Relaxed structures: Pt2Cu2Zn

In Pt2Cu2Zn, every Pt atom was replaced by Ni, Rh or Ag. Each began in the structure of Pt2Cu2Zn, and the atoms and the lattice relaxed within its symmetry.

Pt2Cu2Zn (R-3m), relaxed in HSE06:
{"group": "R-3m", "cell": {"a": 2.695, "c": 32.9}, "sites": [["Cu", "6c", 0, 0, 0.1029], ["Pt", "6c", 0, 0, 0.2959], ["Zn", "3b", 0, 0, 0.5]]}

Ni2Cu2Zn (R-3m), spin-polarized, relaxed in PBEsol:
{"group": "R-3m", "cell": {"a": 2.518, "c": 30.786}, "sites": [["Cu", "6c", 0, 0, 0.0973], ["Ni", "6c", 0, 0, 0.3016], ["Zn", "3b", 0, 0, 0.5]]}

Ni2Cu2Zn (R-3m), spin-polarized, relaxed in r2SCAN+rVV10:
{"group": "R-3m", "cell": {"a": 2.52, "c": 30.802}, "sites": [["Cu", "6c", 0, 0, 0.0972], ["Ni", "6c", 0, 0, 0.302], ["Zn", "3b", 0, 0, 0.5]]}

Ni2Cu2Zn (R-3m), spin-polarized, relaxed in HSE06:
{"group": "R-3m", "cell": {"a": 2.563, "c": 31.735}, "sites": [["Cu", "6c", 0, 0, 0.0974], ["Ni", "6c", 0, 0, 0.3017], ["Zn", "3b", 0, 0, 0.5]]}

Rh2Cu2Zn (R-3m), relaxed in PBEsol:
{"group": "R-3m", "cell": {"a": 2.641, "c": 31.601}, "sites": [["Cu", "6c", 0, 0, 0.1016], ["Rh", "6c", 0, 0, 0.2991], ["Zn", "3b", 0, 0, 0.5]]}

Rh2Cu2Zn (R-3m), relaxed in r2SCAN+rVV10:
{"group": "R-3m", "cell": {"a": 2.644, "c": 31.615}, "sites": [["Cu", "6c", 0, 0, 0.1018], ["Rh", "6c", 0, 0, 0.299], ["Zn", "3b", 0, 0, 0.5]]}

Rh2Cu2Zn (R-3m), relaxed in HSE06:
{"group": "R-3m", "cell": {"a": 2.659, "c": 32.071}, "sites": [["Cu", "6c", 0, 0, 0.1006], ["Rh", "6c", 0, 0, 0.3], ["Zn", "3b", 0, 0, 0.5]]}

Ag2Cu2Zn (R-3m), relaxed in PBEsol:
{"group": "R-3m", "cell": {"a": 2.74, "c": 32.45}, "sites": [["Ag", "6c", 0, 0, 0.2956], ["Cu", "6c", 0, 0, 0.1052], ["Zn", "3b", 0, 0, 0.5]]}

Ag2Cu2Zn (R-3m), relaxed in r2SCAN+rVV10:
{"group": "R-3m", "cell": {"a": 2.744, "c": 32.56}, "sites": [["Ag", "6c", 0, 0, 0.2954], ["Cu", "6c", 0, 0, 0.1055], ["Zn", "3b", 0, 0, 0.5]]}

Ag2Cu2Zn (R-3m), relaxed in HSE06:
{"group": "R-3m", "cell": {"a": 2.791, "c": 33.214}, "sites": [["Ag", "6c", 0, 0, 0.2957], ["Cu", "6c", 0, 0, 0.1051], ["Zn", "3b", 0, 0, 0.5]]}

Ag2Cu2Zn (R-3m), held on the lattice of Pt2Cu2Zn, relaxed in r2SCAN:
{"group": "R-3m", "cell": {"a": 2.7, "c": 32.33}, "sites": [["Ag", "6c", 0, 0, 0.2954], ["Cu", "6c", 0, 0, 0.1055], ["Zn", "3b", 0, 0, 0.5]]}

Ag2Cu2Zn (R-3m), held on the lattice of Pt2Cu2Zn, relaxed in PBEsol:
{"group": "R-3m", "cell": {"a": 2.69, "c": 32.095}, "sites": [["Ag", "6c", 0, 0, 0.2957], ["Cu", "6c", 0, 0, 0.1052], ["Zn", "3b", 0, 0, 0.5]]}

Ag2Cu2Zn (R-3m), held on the lattice of Pt2Cu2Zn, relaxed in r2SCAN+rVV10:
{"group": "R-3m", "cell": {"a": 2.69, "c": 32.17}, "sites": [["Ag", "6c", 0, 0, 0.2955], ["Cu", "6c", 0, 0, 0.1054], ["Zn", "3b", 0, 0, 0.5]]}

Ag2Cu2Zn (R-3m), held on the lattice of Pt2Cu2Zn, relaxed in HSE06:
{"group": "R-3m", "cell": {"a": 2.696, "c": 32.891}, "sites": [["Ag", "6c", 0, 0, 0.2959], ["Cu", "6c", 0, 0, 0.1049], ["Zn", "3b", 0, 0, 0.5]]}
